Relaxed structures: Mg3ZnO4

In Mg3ZnO4, every Zn atom was replaced by Cd or Hg. Each began in the structure of Mg3ZnO4, and the atoms and the lattice relaxed within its symmetry.

Mg3ZnO4 (P4/mmm), relaxed in rMS-RPBEl (VASP):
{"group": "P4/mmm", "cell": {"a": 3.027, "c": 8.552}, "sites": [["Mg", "1a", 0, 0, 0], ["Mg", "2h", 0.5, 0.5, 0.2511], ["O", "1c", 0.5, 0.5, 0], ["O", "1d", 0.5, 0.5, 0.5], ["O", "2g", 0, 0, 0.2476], ["Zn", "1b", 0, 0, 0.5]]}

Mg3CdO4 (P4/mmm), relaxed in r2SCAN (VASP):
{"group": "P4/mmm", "cell": {"a": 3.104, "c": 8.734}, "sites": [["Cd", "1b", 0, 0, 0.5], ["Mg", "1a", 0, 0, 0], ["Mg", "2h", 0.5, 0.5, 0.2372], ["O", "1c", 0.5, 0.5, 0], ["O", "1d", 0.5, 0.5, 0.5], ["O", "2g", 0, 0, 0.2325]]}

Mg3CdO4 (P4/mmm), relaxed in PBEsol (VASP):
{"group": "P4/mmm", "cell": {"a": 3.106, "c": 8.74}, "sites": [["Cd", "1b", 0, 0, 0.5], ["Mg", "1a", 0, 0, 0], ["Mg", "2h", 0.5, 0.5, 0.2383], ["O", "1c", 0.5, 0.5, 0], ["O", "1d", 0.5, 0.5, 0.5], ["O", "2g", 0, 0, 0.2333]]}

Mg3CdO4 (P4/mmm), relaxed in rMS-RPBEl (VASP):
{"group": "P4/mmm", "cell": {"a": 3.143, "c": 8.85}, "sites": [["Cd", "1b", 0, 0, 0.5], ["Mg", "1a", 0, 0, 0], ["Mg", "2h", 0.5, 0.5, 0.2377], ["O", "1c", 0.5, 0.5, 0], ["O", "1d", 0.5, 0.5, 0.5], ["O", "2g", 0, 0, 0.2328]]}

Mg3HgO4 (P4/mmm), unstable to distortion according to a learned potential, relaxed in PBEsol (VASP):
{"group": "P4/mmm", "cell": {"a": 3.133, "c": 9.021}, "sites": [["Hg", "1b", 0, 0, 0.5], ["Mg", "1a", 0, 0, 0], ["Mg", "2h", 0.5, 0.5, 0.2302], ["O", "1c", 0.5, 0.5, 0], ["O", "1d", 0.5, 0.5, 0.5], ["O", "2g", 0, 0, 0.2255]]}

Mg3HgO4 (P4/mmm), unstable to distortion according to a learned potential, relaxed in rMS-RPBEl (VASP):
{"group": "P4/mmm", "cell": {"a": 3.16, "c": 9.196}, "sites": [["Hg", "1b", 0, 0, 0.5], ["Mg", "1a", 0, 0, 0], ["Mg", "2h", 0.5, 0.5, 0.228], ["O", "1c", 0.5, 0.5, 0], ["O", "1d", 0.5, 0.5, 0.5], ["O", "2g", 0, 0, 0.2239]]}

Mg3CdO4 (P4/mmm), held on the lattice of Mg3ZnO4, relaxed in r2SCAN (VASP):
{"group": "P4/mmm", "cell": {"a": 2.984, "c": 8.43}, "sites": [["Cd", "1b", 0, 0, 0.5], ["Mg", "1a", 0, 0, 0], ["Mg", "2h", 0.5, 0.5, 0.2393], ["O", "1c", 0.5, 0.5, 0], ["O", "1d", 0.5, 0.5, 0.5], ["O", "2g", 0, 0, 0.2332]]}

Mg3CdO4 (P4/mmm), held on the lattice of Mg3ZnO4, relaxed in PBEsol (VASP):
{"group": "P4/mmm", "cell": {"a": 2.991, "c": 8.447}, "sites": [["Cd", "1b", 0, 0, 0.5], ["Mg", "1a", 0, 0, 0], ["Mg", "2h", 0.5, 0.5, 0.2401], ["O", "1c", 0.5, 0.5, 0], ["O", "1d", 0.5, 0.5, 0.5], ["O", "2g", 0, 0, 0.2338]]}

Mg3CdO4 (P4/mmm), held on the lattice of Mg3ZnO4, relaxed in rMS-RPBEl (VASP):
{"group": "P4/mmm", "cell": {"a": 3.027, "c": 8.552}, "sites": [["Cd", "1b", 0, 0, 0.5], ["Mg", "1a", 0, 0, 0], ["Mg", "2h", 0.5, 0.5, 0.2398], ["O", "1c", 0.5, 0.5, 0], ["O", "1d", 0.5, 0.5, 0.5], ["O", "2g", 0, 0, 0.2336]]}
